Relaxed structures: CsHF2

In CsHF2, a fraction x of the Cs atoms was replaced by Tl. Every composition used one cell of 12 atoms with 3 of these sites, and the atoms and the lattice relaxed.

CsHF2 (C2/m), relaxed in PBEsol (GPAW):
{"group": "C2/m", "cell": {"a": 7.956, "b": 4.603, "c": 5.659, "beta": 117.87}, "sites": [["Cs", "2a", 0, 0, 0], ["F", "4i", 0.0763, 0.5, 0.7291], ["H", "2d", 0, 0.5, 0.5]]}

CsHF2 (C2/m), relaxed in WC (SIESTA):
{"group": "C2/m", "cell": {"a": 7.993, "b": 4.614, "c": 5.564, "beta": 118.62}, "sites": [["Cs", "2a", 0, 0, 0], ["F", "4i", 0.0785, 0.5, 0.7358], ["H", "2d", 0, 0.5, 0.5]]}

Cs2TlH3F6 (C2/m), relaxed in r2SCAN (VASP):
{"group": "C2/m", "cell": {"a": 7.82, "b": 13.515, "c": 5.617, "beta": 118.37}, "sites": [["Cs", "4g", 0, 0.3336, 0], ["F", "4i", 0.0948, 0.5, 0.729], ["F", "8j", 0.0643, 0.157, 0.7294], ["H", "2d", 0, 0.5, 0.5], ["H", "4h", 0, 0.1559, 0.5], ["Tl", "2a", 0, 0, 0]]}

Cs2TlH3F6 (C2/m), relaxed in WC (SIESTA):
{"group": "C2/m", "cell": {"a": 7.803, "b": 13.505, "c": 5.526, "beta": 118.55}, "sites": [["Cs", "4g", 0, 0.3334, 0], ["F", "4i", 0.0941, 0.5, 0.7364], ["F", "8j", 0.0686, 0.1582, 0.7368], ["H", "2d", 0, 0.5, 0.5], ["H", "4h", 0, 0.157, 0.5], ["Tl", "2a", 0, 0, 0]]}

CsTl2H3F6 (C2/m), relaxed in r2SCAN (VASP):
{"group": "C2/m", "cell": {"a": 7.595, "b": 13.148, "c": 5.556, "beta": 117.94}, "sites": [["Cs", "2b", 0, 0.5, 0], ["F", "4i", 0.0512, 0, 0.7284], ["F", "8j", 0.0857, 0.3226, 0.732], ["H", "2c", 0, 0, 0.5], ["H", "4h", 0, 0.3216, 0.5], ["Tl", "4g", 0, 0.1667, 0]]}

CsTl2H3F6 (C2/m), relaxed in WC (SIESTA):
{"group": "C2/m", "cell": {"a": 7.607, "b": 13.179, "c": 5.473, "beta": 118.01}, "sites": [["Cs", "2b", 0, 0.5, 0], ["F", "4i", 0.0589, 0, 0.7364], ["F", "8j", 0.0871, 0.3239, 0.7384], ["H", "2c", 0, 0, 0.5], ["H", "4h", 0, 0.323, 0.5], ["Tl", "4g", 0, 0.1667, 0]]}

TlHF2 (C2/m), relaxed in PBEsol (GPAW):
{"group": "C2/m", "cell": {"a": 7.33, "b": 4.244, "c": 5.485, "beta": 116.34}, "sites": [["F", "4i", 0.0777, 0.5, 0.7334], ["H", "2d", 0, 0.5, 0.5], ["Tl", "2a", 0, 0, 0]]}

TlHF2 (C2/m), relaxed in r2SCAN (VASP):
{"group": "C2/m", "cell": {"a": 7.37, "b": 4.256, "c": 5.496, "beta": 116.66}, "sites": [["F", "4i", 0.077, 0.5, 0.7321], ["H", "2d", 0, 0.5, 0.5], ["Tl", "2a", 0, 0, 0]]}

TlHF2 (C2/m), relaxed in WC (SIESTA):
{"group": "C2/m", "cell": {"a": 7.429, "b": 4.287, "c": 5.409, "beta": 117.16}, "sites": [["F", "4i", 0.0803, 0.5, 0.7397], ["H", "2d", 0, 0.5, 0.5], ["Tl", "2a", 0, 0, 0]]}
